Crystal record: CaYAgSSe2 (Cmcm)

CaYAgSSe2 was derived from BaYAgSSe2 (Cmcm) by replacing Ba by Ca.

Our DFT code relaxed the cell in r2SCAN, with our DFT code's soft PAW datasets, plane waves to 500 eV, Gaussian smearing of 0.02 eV. A copy was also relaxed with PBEsol (our DFT code).

Computing times, on virtual CPUs of a shared AMD EPYC server
Method | k-points | One run
r2SCAN (our DFT code) | 6×6×2 | 86 s on 1 CPU
PBEsol (our DFT code) | 6×6×2 | 58 s on 1 CPU
HSE06 (VASP) | 3×3×1 | not given
DD-RSH-CAM (VASP) | 3×3×1 | not given
One run is the wall time to compute the 12-atom cell from scratch, at fixed geometry with those k-points, plus any analysis of its bands, orbitals and charges, which differs between methods. One run of DD-RSH-CAM (VASP) leaves out the run for its permittivity.

The formation energy's elemental references include the S8 molecule. For the thermal conductivity, force constants were fitted to randomly displaced supercells, with k-meshes of their own, for the phonons' Boltzmann equation with three-phonon, four-phonon and isotope scattering. The crystal is perfect, ordered and at its 0 K volume, and conduction and scattering by electrons are left out. With PBEsol, half of about 90 measured crystals came within a fifth and nine in ten within a factor of 1.7, not counting the softest and most anharmonic, for which no value is given. Heat that tunnels between modes is added, by Wigner's formula. Where vibrations are sensitive to thermal motion, as here, PBEsol has typically come out a sixth too low. A random alloy can conduct several times less than an ordered one, and tens of times less if its masses differ widely.

The crystal is orthorhombic, Cmcm (No. 63), with a = 4.064 Å, b = 13.313 Å, c = 10.397 Å. Its sites are S 4c (0, 0.0935, 3/4); Se 8f (0, 0.6465, 0.0600); Y 4a (0, 0, 0); Ag 4c (0, 0.5204, 1/4); Ca 4c (0, 0.2543, 1/4).

At 0 K, r2SCAN finds a vibration that is very soft or unstable, though PBEsol finds no imaginary vibration at the zone centre.

Property | Method and value
Band gap (eV) | r2SCAN gives 1.77, PBEsol gives 1.30
Formation energy (eV/atom) | r2SCAN gives −1.725, PBEsol gives −1.529
Volume per atom (Å³) | r2SCAN gives 23.44, PBEsol gives 22.39
Mean lattice thermal conductivity at 300 K (W/(m K)) | PBEsol gives 1.25

In r2SCAN the gap is indirect; the valence edge is mainly Se p and S p; the conduction edge is mainly Y d. The hybrid DD-RSH-CAM in the program VASP disagrees on the band gap, giving 2.61 eV. The hybrid HSE06 in the program VASP disagrees on the band gap, giving 2.27 eV.